Mg2CdZnO4 (P-42m)

This crystal was built from Mg3ZnS4 (P-43m) by replacing 33.3% of the Mg by Cd in an ordered pattern, then replacing S by O.

How was it computed?
Structure relaxed by r2SCAN in our DFT code. Also run on that structure: the hybrid HSE06 (our DFT code). Relaxed separately: PBEsol (VASP).

Computing times, on virtual CPUs of a shared AMD EPYC server
Method | k-points | One run
r2SCAN (our DFT code) | 6×6×6 | 37 s on 1 CPU
PBEsol (VASP) | 6×6×6 | not given
r2SCAN+D3(BJ)-ATM (our DFT code) | 6×6×6 | 19 s on 1 CPU
MGGAC (VASP) | 6×6×6 | not given
HSE06 (our DFT code) | 3×3×3 | 23 s on 1 CPU
DSH (our DFT code) | 3×3×3 | 31 s on 1 CPU
One run is the wall time to compute the 8-atom cell from scratch, at fixed geometry with those k-points, plus any analysis of its bands, orbitals and charges, which differs between methods. One run of DSH (our DFT code) leaves out the run for its permittivity.

Where are the atoms?
The crystal is tetragonal (P-42m). Its primitive cell in POSCAR format:
Mg2CdZnO4
1.0
4.6649 0 0
0 4.6911 0
0 0 4.6911
Cd Mg O Zn
1 2 4 1
Direct
0 0.5 0.5
0.5 0 0.5
0.5 0.5 0
0.2693 0.2336 0.2336
0.2693 0.7664 0.7664
0.7307 0.7664 0.2336
0.7307 0.2336 0.7664
0 0 0

Mg has 4 O at 1.98 Å; Zn has 4 O at 1.99 Å; Cd has 4 O at 2.17 Å.

What does the calculation predict?
Band gap (eV): r2SCAN gives 1.94, HSE06 gives 3.01, PBEsol gives 1.37
Formation energy (eV/atom): r2SCAN gives −2.097, PBEsol gives −1.954
Volume per atom (Å³): r2SCAN gives 12.83, PBEsol gives 12.87
Mean static permittivity: r2SCAN gives 7.4, PBEsol gives 7.9
Bulk modulus (GPa): PBEsol gives 122
Harmonic-mean electron mass (m_e): r2SCAN gives 0.273, PBEsol gives 0.230

In r2SCAN the gap is direct; the valence edge is mainly O p; the conduction edge is mainly Mg s, O s and Cd s. The hybrid DSH in our DFT code disagrees on the band gap, giving 4.39 eV.

What is known of its stability?
At 0 K, r2SCAN finds no imaginary vibration at the zone centre.